Computed properties of Zr2SnPt (C2/m)

This crystal was built from ZrSi (Cmcm) by replacing Si by Sn, then making a 2 + 2 superlattice of Sn and Pt (001) planes.

Our DFT code relaxed the cell in PBEsol, with our DFT code's soft PAW datasets, plane waves to 420 eV, Gaussian smearing of 0.1 eV. That geometry also served for the hybrid HSE06 (our DFT code). A copy was also relaxed with the machine-learned potential MACE-MPA-0.

Computing times, on virtual CPUs of a shared AMD EPYC server
Method | k-points | One run
PBEsol (our DFT code) | 9×9×4 | 70 s on 1 CPU
r2SCAN (VASP) | 9×9×4 | not given
HSE06 (our DFT code) | 9×9×4 | 2.5 min on 8 CPUs
HSE12s (our DFT code) | 9×9×4 | 1.9 min on 8 CPUs
MACE-MPA-0 | n/a | under 1 s on 1 CPU
One run is the wall time to compute the 8-atom cell from scratch, at fixed geometry with those k-points, plus any analysis of its bands, orbitals and charges, which differs between methods.

A machine-learned potential finds that this structure, once disturbed, distorts and gains at least 19 meV per atom. HSE06 tends to make a metal's bands too wide and its moments too large, so a GGA is often nearer to measurement. The density of states is a broadened average over interpolated bands, and can be 20% or more from the value at the Fermi level itself.

data_Zr2SnPt
_symmetry_space_group_name_H-M 'C2/m'
_symmetry_Int_Tables_number 12
_cell_length_a 10.551
_cell_length_b 3.709
_cell_length_c 8.489
_cell_angle_alpha 90
_cell_angle_beta 92.75
_cell_angle_gamma 90
loop_
_atom_site_label
_atom_site_fract_x
_atom_site_fract_y
_atom_site_fract_z
Pt1 0.5839 0 0.3764
Sn1 0.4036 0 0.1278
Zr1 0.1477 0 0.6038
Zr2 0.1352 0 0.1478

Formation energy (eV/atom): PBEsol gives −0.777, MACE-MPA-0 gives −0.729
Volume per atom (Å³): PBEsol gives 20.74, MACE-MPA-0 gives 21.41
Bulk modulus (GPa): PBEsol gives 127, MACE-MPA-0 gives 122
Density of states within 0.4 eV of E_F (states/eV per atom): PBEsol gives 0.71, HSE06 gives 0.52
Shear modulus (GPa): PBEsol gives 42, MACE-MPA-0 gives 37
Debye temperature from elasticity (K): PBEsol gives 252, MACE-MPA-0 gives 237

It has no band gap in PBEsol. It has none in HSE06 or HSE12s either.

At 0 K, PBEsol finds no imaginary vibration at the zone centre, though MACE-MPA-0 finds it unstable, with imaginary vibration in a supercell of 32 atoms (down to 30i cm⁻¹).